Relaxed structures: MoPd4

Biaxial strain was applied to MoPd4 in the (0001) plane. Positive strain is tensile. Indices refer to the conventional cell of the ordered crystal (R-3m). On the cubic axes of the simpler crystal in which Mo and Pd aren't told apart, (0001) is of the type {111}. The atoms and the rest of the lattice relaxed, so that the only stress is the imposed one.

MoPd4 (R-3m), relaxed in TM (VASP):
{"group": "R-3m", "cell": {"a": 2.755, "c": 33.782}, "sites": [["Mo", "3a", 0, 0, 0], ["Pd", "6c", 0, 0, 0.2004], ["Pd", "6c", 0, 0, 0.3987]]}

MoPd4 (R-3m), -1.5% biaxial strain in the (0001) plane, relaxed in r2SCAN (our DFT code):
{"group": "R-3m", "cell": {"a": 2.722, "c": 34.319}, "sites": [["Mo", "3a", 0, 0, 0], ["Pd", "6c", 0, 0, 0.2006], ["Pd", "6c", 0, 0, 0.3983]]}

MoPd4 (R-3m), -1.5% biaxial strain in the (0001) plane, relaxed in PBEsol (our DFT code):
{"group": "R-3m", "cell": {"a": 2.703, "c": 33.995}, "sites": [["Mo", "3a", 0, 0, 0], ["Pd", "6c", 0, 0, 0.2005], ["Pd", "6c", 0, 0, 0.3984]]}

MoPd4 (R-3m), -1.5% biaxial strain in the (0001) plane, relaxed in TM (VASP):
{"group": "R-3m", "cell": {"a": 2.714, "c": 34.117}, "sites": [["Mo", "3a", 0, 0, 0], ["Pd", "6c", 0, 0, 0.2005], ["Pd", "6c", 0, 0, 0.3986]]}

MoPd4 (R-3m), -1.5% biaxial strain in the (0001) plane, relaxed in HSE06 (our DFT code):
{"group": "R-3m", "cell": {"a": 2.716, "c": 34.316}, "sites": [["Mo", "3a", 0, 0, 0], ["Pd", "6c", 0, 0, 0.2008], ["Pd", "6c", 0, 0, 0.3978]]}

MoPd4 (R-3m), -0.75% biaxial strain in the (0001) plane, relaxed in r2SCAN (our DFT code):
{"group": "R-3m", "cell": {"a": 2.743, "c": 34.137}, "sites": [["Mo", "3a", 0, 0, 0], ["Pd", "6c", 0, 0, 0.2006], ["Pd", "6c", 0, 0, 0.3983]]}

MoPd4 (R-3m), -0.75% biaxial strain in the (0001) plane, relaxed in PBEsol (our DFT code):
{"group": "R-3m", "cell": {"a": 2.724, "c": 33.821}, "sites": [["Mo", "3a", 0, 0, 0], ["Pd", "6c", 0, 0, 0.2005], ["Pd", "6c", 0, 0, 0.3985]]}

MoPd4 (R-3m), -0.75% biaxial strain in the (0001) plane, relaxed in TM (VASP):
{"group": "R-3m", "cell": {"a": 2.734, "c": 33.948}, "sites": [["Mo", "3a", 0, 0, 0], ["Pd", "6c", 0, 0, 0.2004], ["Pd", "6c", 0, 0, 0.3987]]}

MoPd4 (R-3m), -0.75% biaxial strain in the (0001) plane, relaxed in HSE06 (our DFT code):
{"group": "R-3m", "cell": {"a": 2.736, "c": 34.147}, "sites": [["Mo", "3a", 0, 0, 0], ["Pd", "6c", 0, 0, 0.2008], ["Pd", "6c", 0, 0, 0.3979]]}

MoPd4 (R-3m), +0.75% biaxial strain in the (0001) plane, relaxed in r2SCAN (our DFT code):
{"group": "R-3m", "cell": {"a": 2.784, "c": 33.784}, "sites": [["Mo", "3a", 0, 0, 0], ["Pd", "6c", 0, 0, 0.2005], ["Pd", "6c", 0, 0, 0.3984]]}

MoPd4 (R-3m), +0.75% biaxial strain in the (0001) plane, relaxed in PBEsol (our DFT code):
{"group": "R-3m", "cell": {"a": 2.765, "c": 33.485}, "sites": [["Mo", "3a", 0, 0, 0], ["Pd", "6c", 0, 0, 0.2004], ["Pd", "6c", 0, 0, 0.3985]]}

MoPd4 (R-3m), +0.75% biaxial strain in the (0001) plane, relaxed in TM (VASP):
{"group": "R-3m", "cell": {"a": 2.776, "c": 33.62}, "sites": [["Mo", "3a", 0, 0, 0], ["Pd", "6c", 0, 0, 0.2004], ["Pd", "6c", 0, 0, 0.3987]]}

MoPd4 (R-3m), +0.75% biaxial strain in the (0001) plane, relaxed in HSE06 (our DFT code):
{"group": "R-3m", "cell": {"a": 2.778, "c": 33.788}, "sites": [["Mo", "3a", 0, 0, 0], ["Pd", "6c", 0, 0, 0.2007], ["Pd", "6c", 0, 0, 0.398]]}

MoPd4 (R-3m), +1.5% biaxial strain in the (0001) plane, relaxed in r2SCAN (our DFT code):
{"group": "R-3m", "cell": {"a": 2.805, "c": 33.611}, "sites": [["Mo", "3a", 0, 0, 0], ["Pd", "6c", 0, 0, 0.2005], ["Pd", "6c", 0, 0, 0.3984]]}

MoPd4 (R-3m), +1.5% biaxial strain in the (0001) plane, relaxed in PBEsol (our DFT code):
{"group": "R-3m", "cell": {"a": 2.786, "c": 33.32}, "sites": [["Mo", "3a", 0, 0, 0], ["Pd", "6c", 0, 0, 0.2004], ["Pd", "6c", 0, 0, 0.3986]]}

MoPd4 (R-3m), +1.5% biaxial strain in the (0001) plane, relaxed in TM (VASP):
{"group": "R-3m", "cell": {"a": 2.796, "c": 33.458}, "sites": [["Mo", "3a", 0, 0, 0], ["Pd", "6c", 0, 0, 0.2003], ["Pd", "6c", 0, 0, 0.3987]]}

MoPd4 (R-3m), +1.5% biaxial strain in the (0001) plane, relaxed in HSE06 (our DFT code):
{"group": "R-3m", "cell": {"a": 2.798, "c": 33.607}, "sites": [["Mo", "3a", 0, 0, 0], ["Pd", "6c", 0, 0, 0.2007], ["Pd", "6c", 0, 0, 0.398]]}

MoPd4 (R-3m), +1.5% biaxial strain in the (0001) plane, other dimensions held, relaxed in r2SCAN (our DFT code):
{"group": "R-3m", "cell": {"a": 2.805, "c": 33.958}, "sites": [["Mo", "3a", 0, 0, 0], ["Pd", "6c", 0, 0, 0.2006], ["Pd", "6c", 0, 0, 0.3982]]}

MoPd4 (R-3m), +1.5% biaxial strain in the (0001) plane, other dimensions held, relaxed in PBEsol (our DFT code):
{"group": "R-3m", "cell": {"a": 2.786, "c": 33.652}, "sites": [["Mo", "3a", 0, 0, 0], ["Pd", "6c", 0, 0, 0.2005], ["Pd", "6c", 0, 0, 0.3984]]}

MoPd4 (R-3m), +1.5% biaxial strain in the (0001) plane, other dimensions held, relaxed in TM (VASP):
{"group": "R-3m", "cell": {"a": 2.796, "c": 33.785}, "sites": [["Mo", "3a", 0, 0, 0], ["Pd", "6c", 0, 0, 0.2004], ["Pd", "6c", 0, 0, 0.3986]]}

MoPd4 (R-3m), +1.5% biaxial strain in the (0001) plane, other dimensions held, relaxed in HSE06 (our DFT code):
{"group": "R-3m", "cell": {"a": 2.798, "c": 33.972}, "sites": [["Mo", "3a", 0, 0, 0], ["Pd", "6c", 0, 0, 0.2008], ["Pd", "6c", 0, 0, 0.3977]]}
